Relaxed structures: Sc4GaAl2N7

One point defect at a time was put into Sc4GaAl2N7: N vacancy (site 3 of 7); Sc vacancy (site 1 of 4). The perfect cell has 28 atoms. Its lattice was held, and the atoms relaxed.

Sc4GaAl2N7 (Cm), relaxed in r2SCAN:
{"group": "Cm", "cell": {"a": 13.467, "b": 3.071, "c": 7.537, "beta": 112.5}, "sites": [["Al", "2a", 0.0018, 0, 0.9999], ["Al", "2a", 0.2065, 0.5, 0.1471], ["Ga", "2a", 0.1434, 0, 0.4283], ["N", "2a", 0.0011, 0, 0.5009], ["N", "2a", 0.0739, 0.5, 0.2034], ["N", "2a", 0.1435, 0, 0.9481], ["N", "2a", 0.2119, 0.5, 0.6353], ["N", "2a", 0.2775, 0, 0.3419], ["N", "2a", 0.3622, 0.5, 0.0688], ["N", "2a", 0.4325, 0, 0.7966], ["Sc", "2a", 0.0723, 0.5, 0.7221], ["Sc", "2a", 0.2869, 0, 0.8615], ["Sc", "2a", 0.3543, 0.5, 0.5655], ["Sc", "2a", 0.4321, 0, 0.2807]]}

Sc4GaAl2N7 (Cm), relaxed in PBEsol:
{"group": "Cm", "cell": {"a": 13.391, "b": 3.063, "c": 7.504, "beta": 112.43}, "sites": [["Al", "2a", 0.0017, 0, 0.9996], ["Al", "2a", 0.2089, 0.5, 0.1461], ["Ga", "2a", 0.1436, 0, 0.4281], ["N", "2a", 0.0006, 0, 0.5012], ["N", "2a", 0.0738, 0.5, 0.2029], ["N", "2a", 0.1434, 0, 0.9462], ["N", "2a", 0.2122, 0.5, 0.6369], ["N", "2a", 0.2783, 0, 0.3428], ["N", "2a", 0.3603, 0.5, 0.0702], ["N", "2a", 0.4318, 0, 0.7961], ["Sc", "2a", 0.0721, 0.5, 0.7221], ["Sc", "2a", 0.2862, 0, 0.8606], ["Sc", "2a", 0.3545, 0.5, 0.5658], ["Sc", "2a", 0.4323, 0, 0.2815]]}

Sc4GaAl2N7 (Cm), relaxed in r2SCAN+rVV10:
{"group": "Cm", "cell": {"a": 13.432, "b": 3.066, "c": 7.523, "beta": 112.46}, "sites": [["Al", "2a", 0.0019, 0, 0], ["Al", "2a", 0.2072, 0.5, 0.1468], ["Ga", "2a", 0.1433, 0, 0.428], ["N", "2a", 0.0012, 0, 0.5009], ["N", "2a", 0.0739, 0.5, 0.2033], ["N", "2a", 0.1435, 0, 0.9478], ["N", "2a", 0.2118, 0.5, 0.6353], ["N", "2a", 0.2776, 0, 0.3421], ["N", "2a", 0.3615, 0.5, 0.0692], ["N", "2a", 0.4324, 0, 0.7968], ["Sc", "2a", 0.0723, 0.5, 0.7221], ["Sc", "2a", 0.2867, 0, 0.8612], ["Sc", "2a", 0.3544, 0.5, 0.5657], ["Sc", "2a", 0.432, 0, 0.2809]]}

A neutral N vacancy (site 3 of 7) in Sc4GaAl2N7 (Cm), 28-atom cell, relaxed in r2SCAN:
27
Lattice="0 -6.1418 0 6.7336 -1.5355 -0.0237 3.8737 1.5355 6.95" pbc="T T T"
Al 6.735 -7.592 0.032
Al 6.707 -4.694 0.093
N 4.658 -4.574 0.31
N 4.695 -1.529 0.272
Sc 2.46 -1.526 0.937
Sc 2.488 -4.612 0.972
N 7.048 -3.093 1.303
N 7.06 -6.142 1.388
Sc 4.945 -6.145 1.938
Sc 4.963 -3.075 1.913
N 2.844 -3.1 2.547
N 2.824 -0.031 2.501
Sc 7.465 -4.618 3.005
Sc 7.439 -1.549 2.984
N 5.315 -4.607 3.436
N 5.275 -1.525 3.448
Ga 3.171 -1.633 3.912
Ga 3.173 -4.782 4.011
N 7.842 -6.143 4.559
N 7.867 -3.047 4.562
Sc 5.633 0.027 4.949
Sc 5.571 -3.069 4.971
N 3.486 -2.899 5.581
Al 8.299 -4.566 5.898
Al 8.006 -1.517 5.948
N 6.013 -1.527 6.435
N 5.851 -4.6 6.459

A neutral N vacancy (site 3 of 7) in Sc4GaAl2N7 (Cm), 28-atom cell, relaxed in PBEsol:
27
Lattice="0 -6.1268 0 6.6957 -1.5317 -0.0211 3.8545 1.5317 6.9238" pbc="T T T"
Al 6.698 -7.578 0.032
Al 6.689 -4.675 0.073
N 4.636 -4.566 0.314
N 4.656 -1.538 0.291
Sc 2.456 -1.525 0.945
Sc 2.478 -4.602 0.971
N 7.018 -3.078 1.32
N 7.028 -6.126 1.392
Sc 4.922 -6.129 1.928
Sc 4.939 -3.066 1.908
N 2.829 -3.086 2.538
N 2.811 -0.02 2.485
Sc 7.419 -4.6 2.989
Sc 7.399 -1.542 2.97
N 5.28 -4.599 3.43
N 5.254 -1.522 3.437
Ga 3.152 -1.59 3.914
Ga 3.157 -4.698 3.976
N 7.792 -6.134 4.541
N 7.815 -3.041 4.543
Sc 5.544 -3.064 4.949
Sc 5.606 0.019 4.929
N 3.457 -2.963 5.554
Al 8.206 -4.571 5.887
Al 7.974 -1.524 5.925
N 5.864 -4.593 6.428
N 5.954 -1.527 6.415

A neutral N vacancy (site 3 of 7) in Sc4GaAl2N7 (Cm), 28-atom cell, relaxed in r2SCAN+rVV10:
27
Lattice="0 -6.133 0 6.716 -1.5332 -0.0223 3.865 1.5332 6.9397" pbc="T T T"
Al 6.717 -7.584 0.031
Al 6.695 -4.684 0.079
N 4.65 -4.571 0.308
N 4.677 -1.534 0.28
Sc 2.458 -1.525 0.942
Sc 2.483 -4.606 0.97
N 7.033 -3.087 1.311
N 7.043 -6.132 1.386
Sc 4.933 -6.136 1.934
Sc 4.95 -3.069 1.911
N 2.837 -3.091 2.55
N 2.818 -0.023 2.498
Sc 7.443 -4.608 2.998
Sc 7.421 -1.545 2.98
N 5.291 -4.602 3.437
N 5.262 -1.524 3.445
Ga 3.163 -1.605 3.919
Ga 3.167 -4.728 3.989
N 7.825 -6.136 4.554
N 7.846 -3.044 4.556
Sc 5.616 0.022 4.944
Sc 5.561 -3.067 4.963
N 3.472 -2.939 5.568
Al 8.262 -4.57 5.893
Al 7.998 -1.52 5.938
N 5.855 -4.596 6.449
N 5.989 -1.528 6.428

A neutral Sc vacancy (site 1 of 4) in Sc4GaAl2N7 (Cm), 28-atom cell, spin-polarized, relaxed in r2SCAN:
27
Lattice="0 -6.1418 0 6.7336 -1.5355 -0.0237 3.8737 1.5355 6.95" pbc="T T T"
Al 6.732 -4.667 0.042
N 4.646 -1.506 0.339
N 4.647 -4.621 0.352
Sc 2.436 -1.541 0.853
Sc 2.474 -4.627 1.007
N 7.048 -3.109 1.32
N 7.065 -6.145 1.435
Sc 4.95 -3.065 1.873
Sc 4.965 -6.16 1.99
N 2.823 -3.082 2.514
N 2.829 -0.038 2.515
Sc 7.417 -1.535 3.044
Sc 7.441 -4.633 3.072
N 5.266 -4.545 3.407
N 5.275 -1.591 3.397
Ga 3.296 -4.658 3.935
Ga 3.27 -1.464 4.027
N 7.994 -6.161 4.572
N 7.809 -3.088 4.558
Sc 5.587 -3.06 4.982
N 3.32 0.126 5.461
N 3.488 -2.935 5.571
Al 8.279 -4.594 5.916
Al 8.083 -1.527 5.925
N 5.864 -4.556 6.499
N 6.036 -1.602 6.491
Al 3.869 1.469 6.886

A neutral Sc vacancy (site 1 of 4) in Sc4GaAl2N7 (Cm), 28-atom cell, spin-polarized, relaxed in PBEsol (doubtful):
27
Lattice="0 -6.1268 0 6.6957 -1.5317 -0.0211 3.8545 1.5317 6.9238" pbc="T T T"
N 4.607 -1.518 0.34
N 4.605 -4.61 0.363
Sc 2.425 -1.523 0.854
Sc 2.46 -4.593 1.012
N 7.024 -3.061 1.346
N 7.027 -6.128 1.425
Sc 4.925 -3.06 1.871
Sc 4.94 -6.129 1.976
N 2.802 -3.019 2.47
N 2.813 -0.023 2.506
Sc 7.396 -4.616 3.047
Sc 7.372 -1.509 3.041
N 5.225 -4.535 3.387
N 5.242 -1.592 3.381
Ga 3.27 -4.705 4.039
Ga 3.244 -1.495 3.988
N 7.94 -6.123 4.52
N 7.77 -3.067 4.538
Sc 5.552 -3.065 4.958
N 3.365 -0.014 5.535
N 3.461 -3.035 5.553
Al 8.132 -4.607 5.896
Al 8.056 -1.512 5.888
N 5.945 -4.522 6.465
N 5.972 -1.591 6.454
Al 3.861 -1.491 6.88
Al 3.87 1.494 6.884

A neutral Sc vacancy (site 1 of 4) in Sc4GaAl2N7 (Cm), 28-atom cell, spin-polarized, relaxed in r2SCAN+rVV10:
27
Lattice="0 -6.133 0 6.716 -1.5332 -0.0223 3.865 1.5332 6.9397" pbc="T T T"
Al 6.716 -4.638 0.016
N 4.631 -1.508 0.343
N 4.634 -4.612 0.352
Sc 2.433 -1.537 0.859
Sc 2.467 -4.617 1.008
N 7.034 -3.095 1.326
N 7.048 -6.137 1.428
Sc 4.938 -3.06 1.871
Sc 4.953 -6.148 1.984
N 2.816 -3.074 2.511
N 2.822 -0.032 2.514
Sc 7.397 -1.532 3.039
Sc 7.421 -4.626 3.063
N 5.255 -4.541 3.404
N 5.259 -1.586 3.395
Ga 3.293 -4.653 3.951
Ga 3.255 -1.467 4.017
N 7.963 -6.153 4.568
N 7.794 -3.082 4.55
Sc 5.575 -3.056 4.972
N 3.326 0.104 5.468
N 3.474 -2.96 5.561
Al 8.231 -4.593 5.913
Al 8.066 -1.525 5.917
N 5.884 -4.551 6.481
N 6.007 -1.594 6.477
Al 3.864 1.478 6.878
